Orthorhombic EuHfSSe2 from first principles

The starting structure is that of BaHfS3 (Pnma), with Ba replaced by Eu, and the S on one of its sites replaced by Se.

Method
VASP relaxed the atoms and the lattice in PBE+U, with PBE PAW potentials (S, Se, Eu, Hf_pv), a 520 eV cutoff, Gaussian smearing of 0.05 eV, U = 6 eV on Eu f and 3×3×3 k-points along the computed cell's own vectors. The spins are collinear and spin–orbit coupling is left out, so no moment has an orbital part. An atom's moment is the part within a sphere round it, so the atoms' moments needn't add up to the cell's. In a test, a search of spin orders like the one below ended with antiparallel spins for three in four known antiferromagnets, and with parallel ones for seven in eight ferromagnets.

Computing times, on virtual CPUs of a shared Intel Xeon server
Method | k-points | Work | Runs | Total CPU time
PBE+U (VASP) | 3×3×3 | 1 cell of 20 atoms, relaxed | 4 | 12 h
A total includes any relaxation, mostly from another method's geometry, and further runs for band edges, spin states, other properties or references, whose cells and meshes can differ.

The PBE+U formation energy is against the pure elements, each relaxed by the same method. It includes the fitted corrections of Wang et al. (2021) that the Materials Project uses: −0.503 eV for each S and −0.472 eV for each Se. In a test on known compounds, such values lay typically 0.05 eV per atom from measured enthalpies, and over 0.18 in one case of ten. It doesn't show whether the crystal is stable against other compounds.

Structure
The crystal is orthorhombic (Pnma). Its 20-atom cell in JSON:
{"lattice_angstrom": [[7.4706, 0.0, 0.0], [0.0, 9.7313, 0.0], [0.0, 0.0, 6.949]], "species": ["S", "S", "S", "S", "Se", "Se", "Se", "Se", "Se", "Se", "Se", "Se", "Eu", "Eu", "Eu", "Eu", "Hf", "Hf", "Hf", "Hf"], "fractional": [[0.4805, 0.25, 0.9032], [0.9805, 0.25, 0.5968], [0.5195, 0.75, 0.0968], [0.0195, 0.75, 0.4032], [0.6913, 0.9452, 0.6839], [0.1913, 0.5548, 0.8161], [0.3087, 0.4452, 0.3161], [0.8087, 0.0548, 0.1839], [0.3087, 0.0548, 0.3161], [0.8087, 0.4452, 0.1839], [0.6913, 0.5548, 0.6839], [0.1913, 0.9452, 0.8161], [0.5969, 0.25, 0.4953], [0.0969, 0.25, 0.0047], [0.4031, 0.75, 0.5047], [0.9031, 0.75, 0.9953], [0.5, 0.0, 0.0], [0.0, 0.5, 0.5], [0.5, 0.5, 0.0], [0.0, 0.0, 0.5]]}

Spin moments in μB, in the same order of atoms:
PBE+U: −0.02 −0.02 −0.02 −0.02 −0.02 −0.02 −0.02 −0.02 −0.02 −0.02 −0.02 −0.02 6.72 6.72 6.72 6.72 0.01 0.01 0.01 0.01

Results
Property | Method and value
Net spin moment of the 20-atom cell | PBE+U gives 28.00 μB
Formation energy | PBE+U gives −1.954 eV/atom
Volume | PBE+U gives 25.26 Å³ per atom

In PBE+U the state given has parallel spins, and a gap at the computed k-points. Its spins started with sizes of 7 μB on Eu. The crystal was first relaxed from a start with parallel spins, and two other patterns of signs were then tried at that geometry. The first state is the one given. The nearest other had antiparallel spins that cancel, and lay within 1 meV per atom of Eu of it, above or below. So small a difference leaves the true order open. The relaxation kept the symmetry of the atoms and their starting spins. Any distortions of under 0.02 Å were then averaged out.